Relaxed structures: V4N2PAs

In V4N2PAs, one N atom in 8 was replaced by C, O or Cl. All runs used one cell of 32 atoms, in which the atoms and the lattice relaxed.

V4N2PAs (P-6m2), relaxed in HSE06:
{"group": "P-6m2", "cell": {"a": 3.042, "c": 10.982}, "sites": [["As", "1a", 0, 0, 0], ["N", "2i", "2/3", "1/3", 0.2541], ["P", "1d", "1/3", "2/3", 0.5], ["V", "2g", 0, 0, 0.3511], ["V", "2h", "1/3", "2/3", 0.1707]]}

V4N2PAs (P-6m2), relaxed in HSEsol:
{"group": "P-6m2", "cell": {"a": 3.018, "c": 10.922}, "sites": [["As", "1a", 0, 0, 0], ["N", "2i", "2/3", "1/3", 0.2543], ["P", "1d", "1/3", "2/3", 0.5], ["V", "2g", 0, 0, 0.3512], ["V", "2h", "1/3", "2/3", 0.1707]]}

C substituting for N in V4N2PAs (P-6m2), 1 in 8, relaxed in r2SCAN:
{"group": "P3m1", "cell": {"a": 6.13, "c": 11.097}, "sites": [["As", "1c", "2/3", "1/3", 0.999], ["As", "3d", 0.1675, 0.335, 0.9999], ["C", "1a", 0, 0, 0.2557], ["N", "1a", 0, 0, 0.7456], ["N", "3d", 0.0002, 0.5001, 0.7456], ["N", "3d", 0.5001, 0.0001, 0.2546], ["P", "1b", "1/3", "2/3", 0.5008], ["P", "3d", 0.3341, 0.1671, 0.5002], ["V", "1b", "1/3", "2/3", 0.1705], ["V", "1b", "1/3", "2/3", 0.8302], ["V", "1c", "2/3", "1/3", 0.3512], ["V", "1c", "2/3", "1/3", 0.6489], ["V", "3d", 0.1663, 0.3327, 0.3527], ["V", "3d", 0.1666, 0.3333, 0.6483], ["V", "3d", 0.3331, 0.1665, 0.8305], ["V", "3d", 0.3349, 0.1674, 0.1677]]}

C substituting for N in V4N2PAs (P-6m2), 1 in 8, relaxed in PBEsol:
{"group": "P3m1", "cell": {"a": 6.039, "c": 11.176}, "sites": [["As", "1c", "2/3", "1/3", 0.9991], ["As", "3d", 0.1671, 0.3343, 0.9999], ["C", "1a", 0, 0, 0.2562], ["N", "1a", 0, 0, 0.7447], ["N", "3d", 0.0001, 0.5, 0.2551], ["N", "3d", 0.0003, 0.5001, 0.7452], ["P", "1b", "1/3", "2/3", 0.5008], ["P", "3d", 0.335, 0.1675, 0.5001], ["V", "1b", "1/3", "2/3", 0.1696], ["V", "1b", "1/3", "2/3", 0.8308], ["V", "1c", "2/3", "1/3", 0.3499], ["V", "1c", "2/3", "1/3", 0.6502], ["V", "3d", 0.1667, 0.3334, 0.6489], ["V", "3d", 0.1671, 0.3343, 0.352], ["V", "3d", 0.3327, 0.1664, 0.8308], ["V", "3d", 0.3357, 0.1679, 0.1676]]}

C substituting for N in V4N2PAs (P-6m2), 1 in 8, relaxed in HSE06:
{"group": "P3m1", "cell": {"a": 6.09, "c": 10.979}, "sites": [["As", "1c", "2/3", "1/3", 0.9989], ["As", "3d", 0.1685, 0.337, 0.9999], ["C", "1a", 0, 0, 0.2555], ["N", "1a", 0, 0, 0.7459], ["N", "3d", 0.5001, 0.0002, 0.7457], ["N", "3d", 0.5003, 0.0006, 0.2542], ["P", "1b", "1/3", "2/3", 0.5007], ["P", "3d", 0.334, 0.167, 0.5001], ["V", "1b", "1/3", "2/3", 0.1726], ["V", "1b", "1/3", "2/3", 0.8287], ["V", "1c", "2/3", "1/3", 0.3503], ["V", "1c", "2/3", "1/3", 0.6498], ["V", "3d", 0.1663, 0.3326, 0.3521], ["V", "3d", 0.1664, 0.3328, 0.6494], ["V", "3d", 0.333, 0.1665, 0.8299], ["V", "3d", 0.3345, 0.1673, 0.1679]]}

C substituting for N in V4N2PAs (P-6m2), 1 in 8, relaxed in HSEsol:
{"group": "P3m1", "cell": {"a": 6.038, "c": 10.93}, "sites": [["As", "1c", "2/3", "1/3", 0.9989], ["As", "3d", 0.1682, 0.3363, 0.9999], ["C", "1a", 0, 0, 0.2555], ["N", "1a", 0, 0, 0.7457], ["N", "3d", 0.5, 0.0001, 0.7457], ["N", "3d", 0.5002, 0.0005, 0.2544], ["P", "1b", "1/3", "2/3", 0.5008], ["P", "3d", 0.334, 0.167, 0.5001], ["V", "1b", "1/3", "2/3", 0.1718], ["V", "1b", "1/3", "2/3", 0.8292], ["V", "1c", "2/3", "1/3", 0.3503], ["V", "1c", "2/3", "1/3", 0.6499], ["V", "3d", 0.1665, 0.333, 0.6494], ["V", "3d", 0.1667, 0.3334, 0.352], ["V", "3d", 0.333, 0.1665, 0.8301], ["V", "3d", 0.3351, 0.1676, 0.1678]]}

O substituting for N in V4N2PAs (P-6m2), 1 in 8, relaxed in r2SCAN:
{"group": "P3m1", "cell": {"a": 6.15, "c": 11.065}, "sites": [["As", "1c", "2/3", "1/3", 0.0021], ["As", "3d", 0.1654, 0.3309, 0.9994], ["N", "1a", 0, 0, 0.745], ["N", "3d", 0.0031, 0.5015, 0.254], ["N", "3d", 0.5004, 0.0007, 0.7458], ["O", "1a", 0, 0, 0.2477], ["P", "1b", "1/3", "2/3", 0.5013], ["P", "3d", 0.3322, 0.1661, 0.4994], ["V", "1b", "1/3", "2/3", 0.1665], ["V", "1b", "1/3", "2/3", 0.8307], ["V", "1c", "2/3", "1/3", 0.3531], ["V", "1c", "2/3", "1/3", 0.649], ["V", "3d", 0.1669, 0.3338, 0.6491], ["V", "3d", 0.174, 0.3479, 0.3534], ["V", "3d", 0.3319, 0.1659, 0.83], ["V", "3d", 0.3465, 0.1732, 0.1705]]}

O substituting for N in V4N2PAs (P-6m2), 1 in 8, relaxed in PBEsol:
{"group": "P3m1", "cell": {"a": 6.051, "c": 11.155}, "sites": [["As", "1c", "2/3", "1/3", 0.0013], ["As", "3d", 0.1658, 0.3316, 0.9997], ["N", "1a", 0, 0, 0.7447], ["N", "3d", 0.0014, 0.5007, 0.2549], ["N", "3d", 0.5002, 0.0004, 0.7453], ["O", "1a", 0, 0, 0.2494], ["P", "1b", "1/3", "2/3", 0.5002], ["P", "3d", 0.3319, 0.1659, 0.4998], ["V", "1b", "1/3", "2/3", 0.1674], ["V", "1b", "1/3", "2/3", 0.8312], ["V", "1c", "2/3", "1/3", 0.3519], ["V", "1c", "2/3", "1/3", 0.6496], ["V", "3d", 0.1668, 0.3336, 0.6499], ["V", "3d", 0.1716, 0.3432, 0.3515], ["V", "3d", 0.3327, 0.1663, 0.8307], ["V", "3d", 0.3432, 0.1716, 0.1696]]}

O substituting for N in V4N2PAs (P-6m2), 1 in 8, relaxed in HSE06:
{"group": "P3m1", "cell": {"a": 6.118, "c": 10.942}, "sites": [["As", "1c", "2/3", "1/3", 0.0026], ["As", "3d", 0.1632, 0.3264, 0.999], ["N", "1a", 0, 0, 0.7443], ["N", "3d", 0.0023, 0.5012, 0.2531], ["N", "3d", 0.5007, 0.0013, 0.7463], ["O", "1a", 0, 0, 0.2488], ["P", "1b", "1/3", "2/3", 0.5011], ["P", "3d", 0.3317, 0.1659, 0.4993], ["V", "1b", "1/3", "2/3", 0.1615], ["V", "1b", "1/3", "2/3", 0.8316], ["V", "1c", "2/3", "1/3", 0.3542], ["V", "1c", "2/3", "1/3", 0.6494], ["V", "3d", 0.1687, 0.3374, 0.6499], ["V", "3d", 0.175, 0.35, 0.3518], ["V", "3d", 0.3326, 0.1663, 0.828], ["V", "3d", 0.3451, 0.1725, 0.1747]]}

O substituting for N in V4N2PAs (P-6m2), 1 in 8, relaxed in HSEsol:
{"group": "P3m1", "cell": {"a": 6.062, "c": 10.89}, "sites": [["As", "1c", "2/3", "1/3", 0.0023], ["As", "3d", 0.1637, 0.3275, 0.9993], ["N", "1a", 0, 0, 0.7444], ["N", "3d", 0.0021, 0.501, 0.2536], ["N", "3d", 0.5005, 0.0009, 0.7461], ["O", "1a", 0, 0, 0.2489], ["P", "1b", "1/3", "2/3", 0.5008], ["P", "3d", 0.3319, 0.166, 0.4994], ["V", "1b", "1/3", "2/3", 0.1632], ["V", "1b", "1/3", "2/3", 0.8311], ["V", "1c", "2/3", "1/3", 0.3538], ["V", "1c", "2/3", "1/3", 0.6494], ["V", "3d", 0.1681, 0.3363, 0.6497], ["V", "3d", 0.1737, 0.3474, 0.3514], ["V", "3d", 0.3327, 0.1663, 0.8287], ["V", "3d", 0.3435, 0.1718, 0.1739]]}

Cl substituting for N in V4N2PAs (P-6m2), 1 in 8, relaxed in r2SCAN:
{"group": "P3m1", "cell": {"a": 6.212, "c": 11.268}, "sites": [["As", "1c", "2/3", "1/3", 0.9786], ["As", "3d", 0.167, 0.3339, 0.9961], ["Cl", "1a", 0, 0, 0.2525], ["N", "1a", 0, 0, 0.7472], ["N", "3d", 0.0008, 0.5004, 0.7444], ["N", "3d", 0.0056, 0.5028, 0.2558], ["P", "1b", "1/3", "2/3", 0.5205], ["P", "3d", 0.3345, 0.1672, 0.5017], ["V", "1b", "1/3", "2/3", 0.1643], ["V", "1b", "1/3", "2/3", 0.8266], ["V", "1c", "2/3", "1/3", 0.3569], ["V", "1c", "2/3", "1/3", 0.6561], ["V", "3d", 0.1618, 0.3237, 0.6527], ["V", "3d", 0.1976, 0.3952, 0.3703], ["V", "3d", 0.3284, 0.1642, 0.8292], ["V", "3d", 0.4032, 0.2016, 0.1488]]}

Cl substituting for N in V4N2PAs (P-6m2), 1 in 8, relaxed in PBEsol:
{"group": "P3m1", "cell": {"a": 6.114, "c": 11.301}, "sites": [["As", "1c", "2/3", "1/3", 0.9827], ["As", "3d", 0.1669, 0.3338, 0.9969], ["Cl", "1a", 0, 0, 0.2526], ["N", "1a", 0, 0, 0.7469], ["N", "3d", 0.0006, 0.5003, 0.7441], ["N", "3d", 0.0048, 0.5024, 0.2561], ["P", "1b", "1/3", "2/3", 0.5174], ["P", "3d", 0.3345, 0.1673, 0.5015], ["V", "1b", "1/3", "2/3", 0.1659], ["V", "1b", "1/3", "2/3", 0.8273], ["V", "1c", "2/3", "1/3", 0.3544], ["V", "1c", "2/3", "1/3", 0.6548], ["V", "3d", 0.1626, 0.3252, 0.6519], ["V", "3d", 0.194, 0.388, 0.3677], ["V", "3d", 0.3298, 0.1649, 0.8294], ["V", "3d", 0.3946, 0.1973, 0.1517]]}

Cl substituting for N in V4N2PAs (P-6m2), 1 in 8, relaxed in HSE06:
{"group": "P3m1", "cell": {"a": 6.19, "c": 11.144}, "sites": [["As", "1c", "2/3", "1/3", 0.9766], ["As", "3d", 0.1662, 0.3325, 0.9953], ["Cl", "1a", 0, 0, 0.2536], ["N", "1a", 0, 0, 0.749], ["N", "3d", 0.0006, 0.5003, 0.7439], ["N", "3d", 0.0052, 0.5026, 0.2557], ["P", "1b", "1/3", "2/3", 0.5221], ["P", "3d", 0.334, 0.167, 0.5025], ["V", "1b", "1/3", "2/3", 0.1604], ["V", "1b", "1/3", "2/3", 0.8233], ["V", "1c", "2/3", "1/3", 0.3583], ["V", "1c", "2/3", "1/3", 0.6597], ["V", "3d", 0.1612, 0.3224, 0.6553], ["V", "3d", 0.1997, 0.3995, 0.3705], ["V", "3d", 0.3268, 0.1634, 0.8282], ["V", "3d", 0.4062, 0.2031, 0.1476]]}

Cl substituting for N in V4N2PAs (P-6m2), 1 in 8, relaxed in HSEsol:
{"group": "P3m1", "cell": {"a": 6.125, "c": 11.102}, "sites": [["As", "1c", "2/3", "1/3", 0.9772], ["As", "3d", 0.1664, 0.3328, 0.9955], ["Cl", "1a", 0, 0, 0.2535], ["N", "1a", 0, 0, 0.7489], ["N", "3d", 0.0007, 0.5004, 0.7439], ["N", "3d", 0.0051, 0.5026, 0.2558], ["P", "1b", "1/3", "2/3", 0.5214], ["P", "3d", 0.3342, 0.1671, 0.5024], ["V", "1b", "1/3", "2/3", 0.1611], ["V", "1b", "1/3", "2/3", 0.8241], ["V", "1c", "2/3", "1/3", 0.3574], ["V", "1c", "2/3", "1/3", 0.659], ["V", "3d", 0.1612, 0.3225, 0.6547], ["V", "3d", 0.1989, 0.3978, 0.37], ["V", "3d", 0.3275, 0.1637, 0.8288], ["V", "3d", 0.4047, 0.2023, 0.1481]]}
